Relaxed structures: YOs3B2

One point defect at a time was put into YOs3B2: Y vacancy; Os-on-Y antisite. The perfect cell has 36 atoms. Its lattice was held, and the atoms relaxed.

A neutral Y vacancy in YOs3B2 (P6/mmm), 36-atom cell, relaxed in r2SCAN:
{"group": "R-3m", "cell": {"a": 9.567, "c": 18.145}, "sites": [["B", "18f", 0, 0.335, 0], ["B", "18g", 0, 0.3357, 0.5], ["Os", "18h", 0.003, 0.5015, 0.9135], ["Os", "18h", 0.0078, 0.5039, 0.2525], ["Os", "18h", 0.0107, 0.5053, 0.4155], ["Y", "3b", 0, 0, 0.5], ["Y", "6c", 0, 0, 0.1461], ["Y", "6c", 0, 0, 0.3285]]}

A neutral Y vacancy in YOs3B2 (P6/mmm), 36-atom cell, relaxed in PBEsol:
{"group": "R-3m", "cell": {"a": 9.53, "c": 18.042}, "sites": [["B", "18f", 0, 0.3351, 0], ["B", "18g", 0, 0.3358, 0.5], ["Os", "18h", 0.0023, 0.5011, 0.9137], ["Os", "18h", 0.0079, 0.5039, 0.2522], ["Os", "18h", 0.0103, 0.5052, 0.4155], ["Y", "3b", 0, 0, 0.5], ["Y", "6c", 0, 0, 0.1469], ["Y", "6c", 0, 0, 0.3285]]}

A neutral Os-on-Y antisite in YOs3B2 (P6/mmm), 36-atom cell, relaxed in r2SCAN:
{"group": "R-3m", "cell": {"a": 9.567, "c": 18.145}, "sites": [["B", "18f", 0, 0.3417, 0], ["B", "18g", 0, 0.335, 0.5], ["Os", "3a", 0, 0, 0], ["Os", "18h", 0.0018, 0.5009, 0.9147], ["Os", "18h", 0.0157, 0.5079, 0.587], ["Os", "18h", 0.0163, 0.5082, 0.7479], ["Y", "3b", 0, 0, 0.5], ["Y", "6c", 0, 0, 0.1612], ["Y", "6c", 0, 0, 0.3312]]}

A neutral Os-on-Y antisite in YOs3B2 (P6/mmm), 36-atom cell, relaxed in PBEsol:
{"group": "R-3m", "cell": {"a": 9.53, "c": 18.042}, "sites": [["B", "18f", 0, 0.3421, 0], ["B", "18g", 0, 0.3358, 0.5], ["Os", "3a", 0, 0, 0], ["Os", "18h", 0.0018, 0.5009, 0.9144], ["Os", "18h", 0.0149, 0.5074, 0.5872], ["Os", "18h", 0.0157, 0.5078, 0.7479], ["Y", "3b", 0, 0, 0.5], ["Y", "6c", 0, 0, 0.1611], ["Y", "6c", 0, 0, 0.3311]]}
